Relaxed structures: TiSi2

The outermost plane of Ti on both faces of a (001) film of TiSi2 was replaced by Zr, Nb or Hf. The film has 12 atoms in its cell. They relaxed, at the in-plane lattice that an earlier step gave it.

A (001) film of TiSi2, about 8 Å thick, relaxed in PBEsol (VASP):
12
Lattice="4.7265 -0.0001 0 -2.3322 4.111 0 0 0 19.3842" pbc="T T F"
Ti 0 0 6.488
Si 2.298 1.358 6.49
Si 0.096 2.753 6.49
Si 1.222 0.676 8.625
Ti -1.166 2.055 8.595
Si 1.173 3.435 8.625
Si 3.585 0.676 10.759
Ti 1.197 2.055 10.789
Si -1.191 3.435 10.759
Ti 2.363 0 12.896
Si -0.065 1.358 12.894
Si 2.46 2.753 12.894

A (001) film of TiSi2, about 8 Å thick, with Zr for the outermost Ti, relaxed in PBEsol (VASP):
12
Lattice="4.7265 -0.0001 0 -2.3322 4.111 0 0 0 19.3955" pbc="T T F"
Zr 0 0 6.271
Si 2.361 1.389 6.497
Si 0.033 2.722 6.497
Si 1.228 0.661 8.609
Ti -1.166 2.055 8.646
Si 1.167 3.45 8.609
Ti 1.197 2.055 10.749
Si 3.591 0.661 10.787
Si -1.197 3.45 10.787
Si -0.002 1.389 12.899
Si 2.397 2.722 12.899
Zr 2.363 0 13.125

A (001) film of TiSi2, about 8 Å thick, with Nb for the outermost Ti, relaxed in PBEsol (VASP):
12
Lattice="4.7265 -0.0001 0 -2.3322 4.111 0 0 0 19.3955" pbc="T T F"
Nb 0 0 6.545
Si 2.328 1.353 6.451
Si 0.066 2.758 6.451
Si 1.247 0.69 8.638
Ti -1.166 2.055 8.589
Si 1.147 3.42 8.638
Si 3.61 0.69 10.758
Ti 1.197 2.055 10.806
Si -1.216 3.421 10.758
Nb 2.363 0 12.851
Si -0.035 1.353 12.945
Si 2.429 2.758 12.945

A (001) film of TiSi2, about 8 Å thick, with Hf for the outermost Ti, relaxed in PBEsol (VASP):
12
Lattice="4.7265 -0.0001 0 -2.3322 4.111 0 0 0 19.3955" pbc="T T F"
Hf 0 0 6.328
Si 2.368 1.395 6.467
Si 0.026 2.716 6.467
Si 1.235 0.668 8.616
Ti -1.166 2.055 8.632
Si 1.16 3.443 8.616
Si 3.598 0.668 10.779
Ti 1.197 2.055 10.764
Si -1.204 3.443 10.779
Si 0.005 1.395 12.929
Si 2.389 2.716 12.929
Hf 2.363 0 13.068
